Relaxed structures: GaBO3

One point defect at a time was put into GaBO3: Ga-on-B antisite; B-on-Ga antisite. The perfect cell has 40 atoms. Its lattice was held, and the atoms relaxed.

A neutral Ga-on-B antisite in GaBO3 (R-3c), 40-atom cell, relaxed in PBE:
{"group": "R3", "cell": {"a": 9.252, "c": 14.427}, "sites": [["B", "3a", 0, 0, 0.7519], ["B", "9b", 0.1626, 0.8254, 0.5811], ["B", "9b", 0.1637, 0.3334, 0.0807], ["Ga", "3a", 0, 0, 0.0008], ["Ga", "3a", 0, 0, 0.3001], ["Ga", "3a", 0, 0, 0.5038], ["Ga", "9b", 0.1653, 0.3382, 0.8351], ["Ga", "9b", 0.1701, 0.3517, 0.3304], ["O", "9b", 0.0001, 0.6545, 0.2473], ["O", "9b", 0.0008, 0.3482, 0.75], ["O", "9b", 0.0015, 0.8512, 0.7498], ["O", "9b", 0.0094, 0.1842, 0.2504], ["O", "9b", 0.0189, 0.8324, 0.0823], ["O", "9b", 0.0279, 0.1835, 0.5816], ["O", "9b", 0.1737, 0.485, 0.5824], ["O", "9b", 0.1744, 0.6859, 0.0763]]}

A neutral B-on-Ga antisite in GaBO3 (R-3c), 40-atom cell, relaxed in PBE:
{"group": "R3", "cell": {"a": 9.252, "c": 14.427}, "sites": [["B", "3a", 0, 0, 0.248], ["B", "3a", 0, 0, 0.5735], ["B", "3a", 0, 0, 0.7547], ["B", "9b", 0.0001, 0.5017, 0.7455], ["B", "9b", 0.0101, 0.5133, 0.2454], ["Ga", "3a", 0, 0, 0.9976], ["Ga", "9b", 0.015, 0.5109, 0.0061], ["Ga", "9b", 0.1669, 0.3385, 0.8298], ["O", "9b", 0.0004, 0.3501, 0.7478], ["O", "9b", 0.0014, 0.8511, 0.7514], ["O", "9b", 0.0027, 0.1515, 0.2466], ["O", "9b", 0.0048, 0.6574, 0.2463], ["O", "9b", 0.0161, 0.8364, 0.0792], ["O", "9b", 0.0192, 0.1607, 0.5823], ["O", "9b", 0.1597, 0.4669, 0.58], ["O", "9b", 0.1669, 0.6883, 0.0765]]}
